Zn2Cd2S2SeTe (C2)

Zn2Cd2S2SeTe was modelled from Zn4S2SeTe (I-4; itself made from ZnS by substitution) by making a 1 + 1 superlattice of Zn and Cd (001) planes.

Method
The geometry is from HSE06 (VASP, 450 eV cutoff) under symmetry constraints. Values from r2SCAN (VASP) and the machine-learned potential SevenNet-0 follow a separate relaxation.

Computing times, on virtual CPUs of a shared AMD EPYC server
Method | k-points | One run
HSE06 (VASP) | 2×2×2 | 3.8 min on 2 CPUs
r2SCAN (VASP) | 5×5×5 | 3.3 min on 4 CPUs
revTPSS (VASP) | 5×5×5 | 10 min on 2 CPUs
mTASK (VASP) | 5×5×5 | 6.1 min on 2 CPUs
DD-RSH-CAM (VASP) | 3×3×3 | 5 min on 12 CPUs
SevenNet-0 | n/a | under 1 s on 1 CPU
One run is the wall time to compute the 8-atom cell from scratch, at fixed geometry with those k-points, plus any analysis of its bands, orbitals and charges, which differs between methods. One run of DD-RSH-CAM (VASP) leaves out the run for its permittivity. Semilocal runs correct the energies, forces and stresses of HSE06 (VASP) for a coarse k-mesh, and a single run's time leaves them out.

Spin-orbit coupling is left out of the properties listed below, though the crystal holds Te. The formation energy's elemental references include the S8 molecule. Optical values are for the mean permittivity over polarisations, from direct transitions, broadened by 0.1 eV or more, and lack excitons, local fields and phonons. They have a k-mesh of their own (8×8×8), which can leave them a few per cent off. For HSE06 they come from its own bands, often on a coarser mesh. The onset of absorption is not the band gap. In tests on known crystals, it was typically 23% too low in PBEsol and 8% too low in r2SCAN, but 9% too high with the hybrid HSE06. The HSE06 k-mesh is coarse, which can put its gap about 0.1 eV off.

Properties
Property | HSE06 | r2SCAN | SevenNet-0
Band gap (eV) | 2.00 | 1.48 | n/a
Formation energy (eV/atom) | −0.740 | −0.748 | −0.621
Volume per atom (Å³) | 25.54 | 25.30 | 26.14
Onset of strong absorption (10 per μm), in eV | 3.55 | 3.00 | n/a

In HSE06 the gap is direct; the valence edge is mainly Te p and S p; the conduction edge is mainly Zn s, Cd s and S s. mTASK in the program VASP disagrees on the band gap, giving 2.63 eV. All-electron PBEsol in the program FLEUR disagrees on the band gap, giving 0.86 eV.

Stability
At 0 K, SevenNet-0 finds no imaginary vibration in a supercell of 64 atoms.

Structure
{"space_group": "C2 (No. 5)", "abc_angstrom": [8.267, 11.864, 5.858], "angles": [90, 134.67, 90], "sites": [["S", "2b", 0, 0.2369, 0.5], ["S", "2a", 0, 0.0112, 0], ["Cd", "4c", 0.2394, 0.3799, 0.5141], ["Zn", "4c", 0.2782, 0.6212, 0.039], ["Se", "2a", 0, 0.5106, 0], ["Te", "2b", 0, 0.7391, 0.5]]}